Sr2Ag3GaSn4 (P-4m2)

This crystal was built from Sr2Ag3AlSn4 (P-4m2) by replacing Al by Ga.

Method
The geometry is from r2SCAN (VASP, 500 eV cutoff) under symmetry constraints. Values from PBEsol (VASP) and the machine-learned potential PET-MAD-S 1.6 follow a separate relaxation.

Computing times, on virtual CPUs of a shared Intel Xeon server
Method | k-points | One run
r2SCAN (VASP) | 7×7×3 | not given
r2SCAN (GPAW) | 7×7×3 | 7.9 min on 8 CPUs
PBEsol (VASP) | 7×7×3 | not given
r2SCAN-L (VASP) | 7×7×3 | not given
PET-MAD-S 1.6 | n/a | under 1 s on 1 CPU
One run is the wall time to compute the 10-atom cell from scratch, at fixed geometry with those k-points, plus any analysis of its bands, orbitals and charges, which differs between methods.

The density of states is a broadened average over interpolated bands, and can be 20% or more from the value at the Fermi level itself.

Structure
The crystal is tetragonal (P-4m2). Its primitive cell in fractional coordinates:
a, b, c = 4.588, 4.588, 12.062 Å; α, β, γ = 90°, 90°, 90°
Ga 0.5 0.5 0
Sr 0.5 0 0.2462
Sr 0 0.5 0.7538
Ag 0 0 0
Ag 0.5 0 0.6419
Ag 0 0.5 0.3581
Sn 0.5 0.5 0.5
Sn 0 0 0.5
Sn 0.5 0 0.8662
Sn 0 0.5 0.1338

Stability
At 0 K, PET-MAD-S 1.6 finds a vibration that is very soft or unstable.

Properties
Property | Method and value
Formation energy (eV/atom) | r2SCAN gives −0.384, PBEsol gives −0.406, PET-MAD-S 1.6 gives −0.386
Volume per atom (Å³) | r2SCAN gives 25.39, PBEsol gives 24.69, PET-MAD-S 1.6 gives 25.50
Density of states at E_F (states/eV per atom) | r2SCAN gives 0.38, PBEsol gives 0.39

It has no band gap in r2SCAN. With 10×10×4 k-points in place of 7×7×3, r2SCAN gives a density of states at E_F of 0.31 states/eV per atom.